Relaxed structures: SbInO3

Shear strain was applied to SbInO3 between [010] and [001]. The strain is the decrease of the right angle between them, in hundredths of a radian. Only the atoms relaxed in the strained cells.

SbInO3 (Pnma), relaxed in HSE06 (VASP):
{"group": "Pnma", "cell": {"a": 6.141, "b": 7.99, "c": 5.467}, "sites": [["In", "4a", 0, 0, 0], ["O", "4c", 0.0452, 0.75, 0.1578], ["O", "8d", 0.1808, 0.5636, 0.6445], ["Sb", "4c", 0.017, 0.25, 0.4824]]}

SbInO3 (Pnma), +1.2% shear strain between [010] and [001], relaxed in HSE06 (VASP):
{"group": "P2_1/c", "cell": {"a": 5.467, "b": 6.141, "c": 9.627, "beta": 123.91}, "sites": [["In", "2a", 0, 0, 0], ["In", "2d", 0.5, 0, 0.5], ["O", "4e", 0.0921, 0.0452, 0.2499], ["O", "4e", 0.2087, 0.6809, 0.0639], ["O", "4e", 0.4192, 0.1806, 0.0634], ["Sb", "4e", 0.2682, 0.017, 0.7506]]}

SbInO3 (Pnma), +1.2% shear strain between [010] and [001], relaxed in PBEsol (VASP):
{"group": "P2_1/c", "cell": {"a": 5.478, "b": 6.115, "c": 9.591, "beta": 124.14}, "sites": [["In", "2a", 0, 0, 0], ["In", "2d", 0.5, 0, 0.5], ["O", "4e", 0.0934, 0.0496, 0.2501], ["O", "4e", 0.2101, 0.6789, 0.0619], ["O", "4e", 0.4135, 0.1784, 0.0613], ["Sb", "4e", 0.2675, 0.0267, 0.7506]]}

SbInO3 (Pnma), +1.2% shear strain between [010] and [001], relaxed in r2SCAN (VASP):
{"group": "P2_1/c", "cell": {"a": 5.47, "b": 6.159, "c": 9.638, "beta": 123.89}, "sites": [["In", "2a", 0, 0, 0], ["In", "2d", 0.5, 0, 0.5], ["O", "4e", 0.0922, 0.0458, 0.25], ["O", "4e", 0.2076, 0.6809, 0.0632], ["O", "4e", 0.4189, 0.1804, 0.0627], ["Sb", "4e", 0.2684, 0.0173, 0.7506]]}

SbInO3 (Pnma), +2.4% shear strain between [010] and [001], relaxed in HSE06 (VASP):
{"group": "P2_1/c", "cell": {"a": 5.467, "b": 6.141, "c": 9.573, "beta": 123.44}, "sites": [["In", "2a", 0, 0, 0], ["In", "2d", 0.5, 0, 0.5], ["O", "4e", 0.092, 0.0453, 0.2499], ["O", "4e", 0.2093, 0.6811, 0.0642], ["O", "4e", 0.4192, 0.1805, 0.0632], ["Sb", "4e", 0.2689, 0.017, 0.7512]]}

SbInO3 (Pnma), +2.4% shear strain between [010] and [001], relaxed in PBEsol (VASP):
{"group": "P2_1/c", "cell": {"a": 5.478, "b": 6.115, "c": 9.537, "beta": 123.67}, "sites": [["In", "2a", 0, 0, 0], ["In", "2d", 0.5, 0, 0.5], ["O", "4e", 0.0934, 0.0497, 0.2503], ["O", "4e", 0.2113, 0.6794, 0.0627], ["O", "4e", 0.413, 0.1779, 0.0605], ["Sb", "4e", 0.2684, 0.0267, 0.7515]]}

SbInO3 (Pnma), +2.4% shear strain between [010] and [001], relaxed in r2SCAN (VASP):
{"group": "P2_1/c", "cell": {"a": 5.47, "b": 6.159, "c": 9.584, "beta": 123.42}, "sites": [["In", "2a", 0, 0, 0], ["In", "2d", 0.5, 0, 0.5], ["O", "4e", 0.0922, 0.0459, 0.2501], ["O", "4e", 0.2082, 0.6811, 0.0635], ["O", "4e", 0.4188, 0.1802, 0.0625], ["Sb", "4e", 0.269, 0.0174, 0.7511]]}

SbInO3 (Pnma), +3.6% shear strain between [010] and [001], relaxed in HSE06 (VASP):
{"group": "P2_1/c", "cell": {"a": 5.468, "b": 6.141, "c": 9.519, "beta": 122.97}, "sites": [["In", "2a", 0, 0, 0], ["In", "2d", 0.5, 0, 0.5], ["O", "4e", 0.0917, 0.0455, 0.2498], ["O", "4e", 0.21, 0.6813, 0.0644], ["O", "4e", 0.4192, 0.1804, 0.0629], ["Sb", "4e", 0.2696, 0.0171, 0.7518]]}

SbInO3 (Pnma), +3.6% shear strain between [010] and [001], relaxed in PBEsol (VASP):
{"group": "P2_1/c", "cell": {"a": 5.479, "b": 6.115, "c": 9.483, "beta": 123.2}, "sites": [["In", "2a", 0, 0, 0], ["In", "2d", 0.5, 0, 0.5], ["O", "4e", 0.0934, 0.0498, 0.2505], ["O", "4e", 0.2121, 0.6797, 0.0631], ["O", "4e", 0.4126, 0.1776, 0.0602], ["Sb", "4e", 0.2691, 0.0267, 0.7521]]}

SbInO3 (Pnma), +3.6% shear strain between [010] and [001], relaxed in r2SCAN (VASP):
{"group": "P2_1/c", "cell": {"a": 5.471, "b": 6.159, "c": 9.53, "beta": 122.95}, "sites": [["In", "2a", 0, 0, 0], ["In", "2d", 0.5, 0, 0.5], ["O", "4e", 0.092, 0.0461, 0.2501], ["O", "4e", 0.2089, 0.6814, 0.0638], ["O", "4e", 0.4187, 0.18, 0.0622], ["Sb", "4e", 0.2697, 0.0174, 0.7517]]}
